Cubic Sc11Mn3Os from first principles

The starting structure is that of Sc11Os4 (Fm-3m), with the Os on one of its sites replaced by Mn.

Method
VASP relaxed the atoms and the lattice in PBE, with PBE PAW potentials (Sc_sv, Mn_pv, Os), a 520 eV cutoff, Gaussian smearing of 0.1 eV and 4×4×4 k-points along the computed cell's own vectors. The spins are collinear and spin–orbit coupling is left out, so no moment has an orbital part. An atom's moment is the part within a sphere round it, so the atoms' moments needn't add up to the cell's. In a test, such moments on V to Ni lay typically 0.2 to 0.4 μB from measured ordered moments. In a test, a search of spin orders like the one below ended with antiparallel spins for three in four known antiferromagnets, and with parallel ones for seven in eight ferromagnets.

Computing times, on virtual CPUs of a shared server
Method | k-points | Work | Runs | Total CPU time
PBE (VASP) | 4×4×4 | 1 cell of 30 atoms, relaxed | 4 | 13 h
A total includes any relaxation, mostly from another method's geometry, and further runs for band edges, spin states, other properties or references, whose cells and meshes can differ.

The PBE formation energy is against the pure elements, each relaxed by the same method, and has no fitted corrections. In a test on known compounds, such values lay typically 0.05 eV per atom from measured enthalpies, and over 0.18 in one case of ten. It doesn't show whether the crystal is stable against other compounds.

Results
Property | Method and value
Net spin moment of the 30-atom cell | PBE gives 10.15 μB
Formation energy | PBE gives −0.064 eV/atom
Volume | PBE gives 20.48 Å³ per atom

In PBE the state given has parallel spins, and no gap or one of under 0.1 eV. Its spins started with sizes of 4 μB on Mn. The crystal was first relaxed from a start with parallel spins, and two other patterns of signs were then tried at that geometry. The first state is the one given. The nearest other had antiparallel spins that don't cancel, with a net moment of 6.44 μB for this cell, and lay 18 meV per atom of Mn above it. An order that wasn't tried may lie lower. The relaxation kept the symmetry of the atoms and their starting spins. Any distortions of under 0.02 Å were then averaged out.

Structure
The crystal is cubic (Fm-3m). Its 30-atom cell in fractional coordinates:
a, b, c = 9.542, 9.542, 9.542 Å; α, β, γ = 60°, 60°, 60°
Sc 0.8433 0.8433 0.8433
Sc 0.53 0.1567 0.1567
Sc 0.1567 0.1567 0.53
Sc 0.1567 0.53 0.1567
Sc 0.8433 0.8433 0.47
Sc 0.8433 0.47 0.8433
Sc 0.47 0.8433 0.8433
Sc 0.1567 0.1567 0.1567
Sc 0.1975 0.8025 0.1975
Sc 0.1975 0.8025 0.8025
Sc 0.8025 0.1975 0.1975
Sc 0.8025 0.8025 0.1975
Sc 0.1975 0.1975 0.8025
Sc 0.8025 0.1975 0.8025
Sc 0.383 0.383 0.383
Sc 0.149 0.617 0.617
Sc 0.617 0.149 0.617
Sc 0.617 0.617 0.149
Sc 0.383 0.851 0.383
Sc 0.383 0.383 0.851
Sc 0.851 0.383 0.383
Sc 0.617 0.617 0.617
Mn 0.5 0.5 0
Mn 0 0 0.5
Mn 0.5 0 0.5
Mn 0 0.5 0.5
Mn 0.5 0 0
Mn 0 0.5 0
Os 0.5 0.5 0.5
Os 0 0 0

Spin moments in μB, in the same order of atoms:
PBE: −0.30 −0.30 −0.30 −0.30 −0.30 −0.30 −0.30 −0.30 −0.16 −0.16 −0.16 −0.16 −0.16 −0.16 −0.17 −0.17 −0.17 −0.17 −0.17 −0.17 −0.17 −0.17 2.66 2.66 2.66 2.66 2.66 2.66 0.01 0.13